AgCu3Mn2F12 (Cmmm)

The starting structure is that of LiCu5F12 (Cmmm), with the Cu on one of its sites replaced by Mn, and Li replaced by Ag.

VASP relaxed the atoms and the lattice in PBE+U, with PBE PAW potentials (F, Mn_pv, Cu, Ag), a 520 eV cutoff, Gaussian smearing of 0.05 eV, U = 3.9 eV on Mn d and 5×5×2 k-points along the computed cell's own vectors. r2SCAN was run once at that geometry, with no U, from the same starting spins. The spins are collinear and spin–orbit coupling is left out, so no moment has an orbital part. An atom's moment is the part within a sphere round it, so the atoms' moments needn't add up to the cell's. In a test, such moments on V to Ni lay typically 0.2 to 0.4 μB from measured ordered moments. In a test, a search of spin orders like the one below ended with antiparallel spins for three in four known antiferromagnets, and with parallel ones for seven in eight ferromagnets.

Computing times, on virtual CPUs of a shared server
Method | k-points | Work | Runs | Total CPU time
PBE+U (VASP) | 5×5×2 | 1 cell of 18 atoms, relaxed | 10 | 4.2 h
r2SCAN (VASP) | 5×5×2 | 1 cell of 18 atoms, fixed geometry | 1 | 68 min
A total includes any relaxation, mostly from another method's geometry, and further runs for band edges, spin states, other properties or references, whose cells and meshes can differ.

A machine-learned potential finds that the relaxed structure, once disturbed, distorts and gains about 14 meV per atom or more. In a metal, r2SCAN tends to overstate moments. The PBE+U formation energy is against the pure elements, each relaxed by the same method but with no U on Mn. It includes the fitted corrections of Wang et al. (2021) that the Materials Project uses: −0.462 eV for each F and −1.668 eV for each Mn. In a test on known compounds, such values lay typically 0.05 eV per atom from measured enthalpies, and over 0.18 in one case of ten. It doesn't show whether the crystal is stable against other compounds.

The crystal is orthorhombic (Cmmm). Its 18-atom cell in fractional coordinates:
a, b, c = 4.828, 4.828, 9.95 Å; α, β, γ = 90°, 90°, 90.33°
F 0.2007 0.2007 0.5
F 0.2165 0.2165 0.1893
F 0.2165 0.2165 0.8107
F 0.6966 0.3034 0.3432
F 0.6966 0.3034 0.6568
F 0.6817 0.3183 0
F 0.3183 0.6817 0
F 0.3034 0.6966 0.3432
F 0.3034 0.6966 0.6568
F 0.7835 0.7835 0.1893
F 0.7835 0.7835 0.8107
F 0.7993 0.7993 0.5
Mn 0 0 0.3357
Mn 0 0 0.6643
Cu 0.5 0.5 0.1707
Cu 0.5 0.5 0.5
Cu 0.5 0.5 0.8293
Ag 0 0 0

Spin moments in μB, in the same order of atoms:
PBE+U: −0.02 −0.06 −0.06 −0.07 −0.07 −0.13 −0.13 −0.07 −0.07 −0.06 −0.06 −0.02 4.51 4.51 −0.72 −0.73 −0.72 −0.32
r2SCAN: 0.00 −0.04 −0.04 −0.04 −0.04 −0.10 −0.10 −0.04 −0.04 −0.04 −0.04 0.00 4.36 4.36 −0.74 −0.74 −0.74 −0.32

Net spin moment of the 18-atom cell: PBE+U gives 6.00 μB, r2SCAN gives 6.00 μB
Formation energy: PBE+U gives −2.146 eV/atom
Volume: PBE+U gives 12.89 Å³ per atom

In PBE+U the state given has antiparallel spins that don't cancel, and no gap or one of under 0.1 eV. Its spins started with sizes of 5 μB on Mn and 1 μB on Cu. The crystal was first relaxed from a start with parallel spins, and two other patterns of signs were then tried at that geometry. The lower lay 50 meV per atom of Cu or Mn below the first state, so it was relaxed in its turn and is the one given. The first had antiparallel spins that don't cancel, with a net moment of 10.85 μB for this cell. An order that wasn't tried may lie lower. The relaxation kept the symmetry of the atoms and their starting spins. Any distortions of under 0.02 Å were then averaged out.